TaNb2CP2 (Cm)

This crystal was derived from TaNb2CN2 (Cm; itself made from NbN by substitution) by replacing N by P.

We optimised the atoms and lattice with plane-wave PBE in VASP, keeping the symmetry. For comparison we relaxed it with the machine-learned potential SevenNet-l3i5.

Computing times, on virtual CPUs of a shared server
Method | k-points | Work | Runs | Total CPU time
PBE (VASP) | 15×15×7 | 4 cells of 6 atoms, relaxed | 20 | 2.7 h
r2SCAN (VASP) | 15×15×7 | 4 cells of 6 atoms, relaxed | 16 | 5.5 h
SevenNet-l3i5 | n/a | 4 cells of 6 atoms, relaxed, some with phonons and elastic constants | 247 | 6.2 min
This crystal was computed as one of a series. A total includes any relaxation, mostly from another method's geometry, and further runs for band edges, spin states, other properties or references, whose cells and meshes can differ.

The formation energy's elemental references include diamond-cubic C and orthorhombic P. The density of states is a broadened average over interpolated bands, and can be 20% or more from the value at the Fermi level itself.

The crystal is monoclinic (Cm). Its primitive cell in extended XYZ format, in Å:
6
Lattice="4.3516 -1.6135 0.0069 4.3516 1.6135 0.0069 -1.3928 0 6.2581" pbc="T T T"
C 7.474 0 1.394
P 1.146 0 3.544
P 3.608 0 5.515
Nb 4.837 0 1.718
Nb 1.145 0 6.135
Ta 7.376 0 3.646

At 0 K, SevenNet-l3i5 finds no imaginary vibration in a supercell of 48 atoms.

Formation energy (eV/atom): PBE gives −0.607, SevenNet-l3i5 gives −0.638
Volume per atom (Å³): PBE gives 14.65, SevenNet-l3i5 gives 14.71
Bulk modulus (GPa): SevenNet-l3i5 gives 225
Density of states at E_F (states/eV per atom): PBE gives 0.62

It has no band gap in PBE.